Relaxed structures: IrAgTe4

Films of IrAgTe4 with (010) faces were cut to different thicknesses. Each has the bulk's composition, and bare surfaces. Indices refer to the conventional cell of the ordered crystal (P21/c). The in-plane lattice was held at the bulk's, and all atoms relaxed.

The (010) surface of IrAgTe4 (P21/c), 6.6 Å film, relaxed in PBEsol (GPAW):
12
Lattice="6.5927 -0.0005 0 -0.2339 6.7347 0 0 0 18.1171" pbc="T T F"
Te 0.935 0.716 6.498
Te 2.336 4.428 6.516
Ag 0.03 3.238 7.545
Ir 2.973 6.713 7.614
Te 3.924 2.481 7.881
Te 5.465 5.993 8.17
Te 2.169 5.994 9.947
Te 0.628 2.481 10.237
Ir 6.269 6.713 10.503
Ag 3.326 3.238 10.573
Te 4.232 0.716 11.619
Te 5.632 4.428 11.601

The (010) surface of IrAgTe4 (P21/c), 9.9 Å film, relaxed in PBEsol (GPAW):
18
Lattice="6.5927 -0.0005 0 -0.2339 6.7347 0 0 0 21.4257" pbc="T T F"
Te 0.916 0.714 6.533
Te 2.398 4.527 6.506
Ag 0.048 3.328 7.393
Ir 3.212 0.082 7.628
Te 3.941 2.568 7.934
Te 5.461 6.05 8.243
Te 2.163 5.988 9.886
Te 0.662 2.454 9.989
Ir 0 0 10.713
Ag 3.179 3.367 10.713
Te 5.697 4.28 11.436
Te 4.196 0.747 11.539
Te 0.898 0.684 13.183
Te 2.418 4.167 13.492
Ir 3.147 6.652 13.798
Ag 6.311 3.406 14.033
Te 3.961 2.207 14.919
Te 5.443 6.02 14.892

The (010) surface of IrAgTe4 (P21/c), 13.2 Å film, relaxed in PBEsol (GPAW):
24
Lattice="6.5927 -0.0005 0 -0.2339 6.7347 0 0 0 24.7343" pbc="T T F"
Te 2.361 4.502 6.493
Te 0.901 0.684 6.56
Ag 0.042 3.296 7.396
Ir 3.187 0.051 7.647
Te 3.948 2.531 7.873
Te 5.423 6.011 8.281
Te 2.147 5.946 9.903
Te 0.654 2.431 9.986
Ag 3.261 3.264 10.568
Ir 6.346 6.715 10.722
Te 5.712 4.256 11.516
Te 4.17 0.718 11.605
Te 0.873 0.718 13.13
Te 2.416 4.256 13.218
Ir 3.05 6.716 14.013
Ag -0.035 3.264 14.166
Te 3.95 2.431 14.748
Te 5.443 5.946 14.831
Te 2.126 6.011 16.453
Te 0.652 2.531 16.862
Ir 6.483 0.051 17.087
Ag 3.339 3.296 17.338
Te 4.197 0.683 18.175
Te 5.658 4.501 18.241
